Crystal record: GeSn8C3 (P3m1)

This crystal was modelled from GeSi8C3 (P3m1; itself made from Si by substitution) by replacing Si by Sn.

The geometry is from r2SCAN (VASP, 520 eV cutoff) under symmetry constraints. Single-point runs followed with the hybrid HSE06 (VASP). Values from PBEsol (GPAW) follow a separate relaxation.

Computing times, on virtual CPUs of a shared AMD EPYC server
Method | k-points | One run
r2SCAN (VASP) | 9×9×2 | not given
PBEsol (GPAW) | 9×9×2 | 2 min on 6 CPUs
MS2 (VASP) | 9×9×2 | not given
HSE06 (VASP) | 10×10×2 | not given
One run is the wall time to compute the 12-atom cell from scratch, at fixed geometry with those k-points, plus any analysis of its bands, orbitals and charges, which differs between methods. HSE06 (VASP) takes its exact exchange from every second k-point along each axis.

The cell's proportions changed by 44% as it relaxed. A machine-learned potential finds that this structure, once disturbed, distorts and gains at least 29 meV per atom. The formation energy's elemental references include diamond-cubic C. HSE06 tends to make a metal's bands too wide and its moments too large, so a GGA is often nearer to measurement. The density of states is a broadened average over interpolated bands, and can be 20% or more from the value at the Fermi level itself.

data_GeSn8C3
_symmetry_space_group_name_H-M 'P3m1'
_symmetry_Int_Tables_number 156
_cell_length_a 3.456
_cell_length_b 3.456
_cell_length_c 27.444
_cell_angle_alpha 90
_cell_angle_beta 90
_cell_angle_gamma 120
loop_
_atom_site_label
_atom_site_fract_x
_atom_site_fract_y
_atom_site_fract_z
C1 0.3333 0.6667 0.1837
C2 0.3333 0.6667 0.5329
C3 0 0 0.8084
Sn1 0 0 0.0446
Sn2 0 0 0.1542
Sn3 0.3333 0.6667 0.263
Sn4 0 0 0.3946
Sn5 0 0 0.5019
Sn6 0 0 0.7289
Sn7 0.3333 0.6667 0.8376
Sn8 0.3333 0.6667 0.9474
Ge1 0.3333 0.6667 0.6027

Method | Formation energy (eV/atom) | Volume per atom (Å³) | Density of states within 0.4 eV of E_F (states/eV per atom)
r2SCAN | 0.614 | 23.65 | 0.39
HSE06 | n/a | n/a | 0.35
PBEsol | 0.548 | 22.27 | 0.39

It has no band gap in r2SCAN. It has none in HSE06 either. mBEEF in the program VASP has no result, as its relaxation didn't settle in 14 steps.

At 0 K, the machine-learned potential PET-OMAD-S finds a vibration that is very soft or unstable. In r2SCAN it is unstable against its elements.